Computed properties of La3As2Bi (P-3m1)

La3As2Bi was derived from Y3As2Bi (P-3m1) by replacing Y by La.

Method
The geometry is from PBEsol (our DFT code, 420 eV cutoff) under symmetry constraints. Values from the hybrid HSE06 (our DFT code), the machine-learned potential MACE-MPA-0 and r2SCAN (our DFT code) follow a separate relaxation.

Computing times, on virtual CPUs of a shared Intel Xeon server
Method | k-points | One run
PBEsol (our DFT code) | 10×10×4 | 59 s on 1 CPU
r2SCAN (our DFT code) | 10×10×4 | 63 s on 1 CPU
rMS-RPBEl (VASP) | 10×10×4 | not given
HISS (our DFT code) | 8×8×3 | 57 s on 4 CPUs
HSE06 (our DFT code) | 8×8×3 | 60 s on 4 CPUs
MACE-MPA-0 | n/a | under 1 s on 1 CPU
One run is the wall time to compute the 6-atom cell from scratch, at fixed geometry with those k-points, plus any analysis of its bands, orbitals and charges, which differs between methods.

HSE06 tends to make a metal's bands too wide and its moments too large, so a GGA is often nearer to measurement. The density of states is a broadened average over interpolated bands, and can be 20% or more from the value at the Fermi level itself.

Structure
The crystal is trigonal (P-3m1). Its primitive cell in POSCAR format:
La3As2Bi
1.0
-2.2 -3.8105 0
4.4 0 0
0 0 10.9408
As La Bi
2 3 1
Direct
0.3333 0.6667 0.8409
0.6667 0.3333 0.1591
0 0 0
0.3333 0.6667 0.3147
0.6667 0.3333 0.6853
0 0 0.5

Properties
Property | PBEsol | HSE06 | MACE-MPA-0 | r2SCAN
Formation energy (eV/atom) | −1.363 | −1.629 | −1.392 | −1.648
Volume per atom (Å³) | 30.57 | 31.67 | 31.96 | 32.00
Bulk modulus (GPa) | 64 | n/a | 55 | 62
Density of states at E_F (states/eV per atom) | 0.22 | 0.10 | n/a | 0.11
Shear modulus (GPa) | 35 | n/a | 34 | 37
Debye temperature from elasticity (K) | 237 | n/a | 235 | 246
Highest phonon at Γ (cm⁻¹) | 171 | 176 | 160 | 176

It has no band gap in PBEsol, and the states at the Fermi level are mainly La d and Bi p. It has none in HISS or HSE06 either.

Stability
At 0 K, PBEsol finds no imaginary vibration at the zone centre.